Relaxed structures: SnGe4

In SnGe4, one Sn atom in 6 was replaced by Ga or Sb. All runs used one cell of 30 atoms, in which the atoms and the lattice relaxed.

SnGe4 (Imma), relaxed in PBEsol:
{"group": "Imma", "cell": {"a": 4.134, "b": 4.136, "c": 29.378}, "sites": [["Ge", "4e", 0, 0.25, 0.2736], ["Ge", "4e", 0, 0.25, 0.4766], ["Ge", "4e", 0, 0.25, 0.6791], ["Ge", "4e", 0, 0.25, 0.8679], ["Sn", "4e", 0, 0.25, 0.0779]]}

Ga substituting for Sn in SnGe4 (Imma), 1 in 6, relaxed in r2SCAN:
30
Lattice="4.0915 4.1186 0 8.1829 -4.1185 0 -2.0458 -2.0593 -14.6945" pbc="T T T"
Ge 4.084 -3.059 -14.059
Ge 8.19 -3.119 -14.059
Ge 4.091 1.03 -14.087
Sn 2.034 -3.097 -12.422
Sn 6.137 -3.089 -12.423
Sn 2.057 1.038 -12.422
Ge 6.135 -5.145 -10.815
Ge 2.046 -1.03 -10.823
Ge 6.139 -1.032 -10.815
Ge 0 -1.027 -9.421
Ge 4.092 -1.032 -9.421
Ge 8.183 -1.03 -9.419
Ge 4.092 -3.091 -8.022
Ge 8.182 -3.087 -8.022
Ge 4.091 1.03 -8.021
Ge 6.137 -3.089 -6.623
Ge 2.042 1.022 -6.623
Ge 6.141 1.038 -6.623
Ge 2.046 -1.03 -5.207
Ge 6.11 -1.024 -5.23
Ge 10.256 -1.035 -5.23
Ge 8.183 -1.03 -3.878
Ge 4.087 -0.918 -3.797
Ge 4.096 2.977 -3.797
Sn 8.209 -3.115 -2.305
Ga 4.091 1.03 -2.319
Sn 8.157 1.056 -2.305
Ge 2.166 1.025 -0.773
Ge 6.017 1.034 -0.773
Ge 6.137 -3.089 -0.685

Ga substituting for Sn in SnGe4 (Imma), 1 in 6, relaxed in PBEsol:
30
Lattice="4.0882 4.1153 0 8.1759 -4.1147 0 -2.0441 -2.0576 -14.6796" pbc="T T T"
Ge 4.088 1.029 -14.074
Ge 4.081 -3.054 -14.045
Ge 8.183 -3.118 -14.045
Sn 2.032 -3.095 -12.411
Sn 6.132 -3.086 -12.411
Sn 2.056 1.038 -12.411
Ge 6.13 -5.141 -10.805
Ge 2.044 -1.029 -10.814
Ge 6.134 -1.031 -10.805
Ge 0 -1.026 -9.411
Ge 4.088 -1.031 -9.411
Ge 8.176 -1.028 -9.41
Ge 4.088 -3.088 -8.014
Ge 8.175 -3.084 -8.014
Ge 4.088 1.029 -8.012
Ge 6.132 -3.086 -6.615
Ge 2.04 1.021 -6.615
Ge 6.136 1.037 -6.615
Ge 2.044 -1.029 -5.2
Ge 6.103 -1.024 -5.224
Ge 10.249 -1.033 -5.224
Ge 8.176 -1.028 -3.874
Ge 4.083 -0.916 -3.792
Ge 4.093 2.974 -3.792
Sn 8.202 -3.112 -2.301
Ga 4.088 1.029 -2.316
Sn 8.15 1.055 -2.301
Ge 2.168 1.024 -0.775
Ge 6.009 1.034 -0.775
Ge 6.132 -3.086 -0.683

Sb substituting for Sn in SnGe4 (Imma), 1 in 6, relaxed in r2SCAN:
30
Lattice="4.1591 4.1557 0 8.3161 -4.1535 0 -2.0796 -2.0778 -14.7248" pbc="T T T"
Ge 4.146 -3.13 -14.019
Ge 8.328 -3.1 -14.019
Ge 4.159 1.039 -14.019
Sn 2.077 -3.121 -12.414
Sn 6.237 -3.115 -12.43
Sn 2.081 1.044 -12.414
Ge 6.236 -5.187 -10.826
Ge 2.079 -1.038 -10.823
Ge 6.239 -1.043 -10.826
Ge -0.003 -1.036 -9.447
Ge 4.161 -1.041 -9.447
Ge 8.317 -1.037 -9.447
Ge 4.161 -3.117 -8.06
Ge 8.313 -3.113 -8.06
Ge 4.159 1.039 -8.061
Ge 6.237 -3.115 -6.671
Ge 2.074 1.038 -6.683
Ge 6.243 1.041 -6.683
Ge 2.079 -1.038 -5.293
Ge 6.254 -1.027 -5.293
Ge 10.379 -1.048 -5.293
Ge 4.165 -1.065 -3.922
Ge 8.317 -1.037 -3.907
Ge 4.152 3.144 -3.922
Sn 8.306 -3.106 -2.294
Sb 4.159 1.039 -2.296
Sn 8.327 1.031 -2.294
Ge 6.237 -3.115 -0.677
Ge 2.052 1.046 -0.664
Ge 6.266 1.033 -0.664

Sb substituting for Sn in SnGe4 (Imma), 1 in 6, relaxed in PBEsol:
30
Lattice="4.1547 4.1508 0 8.306 -4.1473 0 -2.0774 -2.0754 -14.6991" pbc="T T T"
Ge 4.139 -3.124 -13.994
Ge 8.32 -3.096 -13.994
Ge 4.154 1.039 -13.996
Sn 2.073 -3.117 -12.391
Sn 6.23 -3.11 -12.411
Sn 2.08 1.043 -12.391
Ge 6.227 -5.178 -10.806
Ge 2.077 -1.037 -10.802
Ge 6.232 -1.043 -10.806
Ge -0.004 -1.033 -9.429
Ge 4.157 -1.04 -9.429
Ge 8.307 -1.035 -9.43
Ge 4.157 -3.113 -8.045
Ge 8.302 -3.108 -8.045
Ge 4.154 1.039 -8.048
Ge 6.23 -3.11 -6.658
Ge 2.072 1.036 -6.673
Ge 6.236 1.041 -6.673
Ge 2.077 -1.037 -5.284
Ge 6.245 -1.024 -5.286
Ge 10.368 -1.046 -5.286
Ge 4.16 -1.064 -3.916
Ge 8.307 -1.035 -3.903
Ge 4.147 3.141 -3.916
Sn 8.295 -3.1 -2.29
Sb 4.154 1.039 -2.292
Sn 8.318 1.03 -2.29
Ge 6.23 -3.11 -0.674
Ge 2.049 1.045 -0.664
Ge 6.259 1.032 -0.664
